Relaxed structures: SnPbGeSi3N8

Biaxial strain was applied to SnPbGeSi3N8 in the (001) plane. Positive strain is tensile. Indices refer to the conventional cell of the ordered crystal (Pm). The atoms and the rest of the lattice relaxed, so that the only stress is the imposed one.

SnPbGeSi3N8 (Pm), -2% biaxial strain in the (001) plane, relaxed in PBE (VASP):
{"group": "Pm", "cell": {"a": 7.825, "b": 3.066, "c": 8.17, "beta": 116.17}, "sites": [["Ge", "1b", 0.1856, 0.5, 0.4431], ["N", "1a", 0.0336, 0, 0.3929], ["N", "1a", 0.3139, 0, 0.9858], ["N", "1a", 0.6166, 0, 0.6531], ["N", "1a", 0.6334, 0, 0.3182], ["N", "1b", 0.0036, 0.5, 0.727], ["N", "1b", 0.3056, 0.5, 0.2859], ["N", "1b", 0.3428, 0.5, 0.6956], ["N", "1b", 0.7511, 0.5, 0.9626], ["Pb", "1a", 0.7578, 0, 0.1368], ["Si", "1a", 0.386, 0, 0.2274], ["Si", "1b", 0.2459, 0.5, 0.8518], ["Si", "1b", 0.58, 0.5, 0.7375], ["Sn", "1a", 0.844, 0, 0.5825]]}

SnPbGeSi3N8 (Pm), -1% biaxial strain in the (001) plane, relaxed in PBE (VASP):
{"group": "Pm", "cell": {"a": 7.905, "b": 3.098, "c": 8.142, "beta": 116.57}, "sites": [["Ge", "1b", 0.1849, 0.5, 0.439], ["N", "1a", 0.0363, 0, 0.39], ["N", "1a", 0.3135, 0, 0.9843], ["N", "1a", 0.6157, 0, 0.6555], ["N", "1a", 0.6345, 0, 0.3197], ["N", "1b", 0.0042, 0.5, 0.7255], ["N", "1b", 0.3094, 0.5, 0.2863], ["N", "1b", 0.3416, 0.5, 0.6937], ["N", "1b", 0.7474, 0.5, 0.9639], ["Pb", "1a", 0.7588, 0, 0.1386], ["Si", "1a", 0.3883, 0, 0.2281], ["Si", "1b", 0.246, 0.5, 0.8505], ["Si", "1b", 0.5772, 0.5, 0.7375], ["Sn", "1a", 0.8421, 0, 0.5873]]}

SnPbGeSi3N8 (Pm), +1% biaxial strain in the (001) plane, relaxed in PBE (VASP):
{"group": "Pm", "cell": {"a": 8.064, "b": 3.16, "c": 8.097, "beta": 117.51}, "sites": [["Ge", "1b", 0.1852, 0.5, 0.4299], ["N", "1a", 0.0443, 0, 0.3818], ["N", "1a", 0.3118, 0, 0.9806], ["N", "1a", 0.6131, 0, 0.6614], ["N", "1a", 0.6372, 0, 0.3236], ["N", "1b", 0.0037, 0.5, 0.7209], ["N", "1b", 0.3175, 0.5, 0.2863], ["N", "1b", 0.3388, 0.5, 0.6901], ["N", "1b", 0.7403, 0.5, 0.9683], ["Pb", "1a", 0.7615, 0, 0.144], ["Si", "1a", 0.3929, 0, 0.2283], ["Si", "1b", 0.2449, 0.5, 0.847], ["Si", "1b", 0.5716, 0.5, 0.7392], ["Sn", "1a", 0.8372, 0, 0.5987]]}

SnPbGeSi3N8 (Pm), +2% biaxial strain in the (001) plane, relaxed in PBE (VASP):
{"group": "Pm", "cell": {"a": 8.075, "b": 3.191, "c": 8.144, "beta": 118.01}, "sites": [["Ge", "1b", 0.4251, 0.5, 0.1859], ["N", "1a", 0.3259, 0, 0.6384], ["N", "1a", 0.3766, 0, 0.0487], ["N", "1a", 0.6646, 0, 0.6118], ["N", "1a", 0.9785, 0, 0.3107], ["N", "1b", 0.2862, 0.5, 0.3215], ["N", "1b", 0.6883, 0.5, 0.3374], ["N", "1b", 0.7183, 0.5, 0.003], ["N", "1b", 0.9711, 0.5, 0.7367], ["Pb", "1a", 0.1472, 0, 0.7627], ["Si", "1a", 0.2282, 0, 0.3951], ["Si", "1b", 0.7404, 0.5, 0.569], ["Si", "1b", 0.8449, 0.5, 0.244], ["Sn", "1a", 0.6048, 0, 0.8351]]}

SnPbGeSi3N8 (Pm), +2% biaxial strain in the (001) plane, other dimensions held, relaxed in PBE (VASP):
{"group": "Pm", "cell": {"a": 8.144, "b": 3.191, "c": 8.152, "beta": 117.48}, "sites": [["Ge", "1b", 0.1885, 0.5, 0.4275], ["N", "1a", 0.05, 0, 0.378], ["N", "1a", 0.3087, 0, 0.978], ["N", "1a", 0.6141, 0, 0.6675], ["N", "1a", 0.638, 0, 0.3247], ["N", "1b", 0.0018, 0.5, 0.7158], ["N", "1b", 0.3219, 0.5, 0.2859], ["N", "1b", 0.3373, 0.5, 0.6884], ["N", "1b", 0.7329, 0.5, 0.9716], ["Pb", "1a", 0.7661, 0, 0.1487], ["Si", "1a", 0.3947, 0, 0.226], ["Si", "1b", 0.2422, 0.5, 0.8438], ["Si", "1b", 0.57, 0.5, 0.7428], ["Sn", "1a", 0.8337, 0, 0.6013]]}
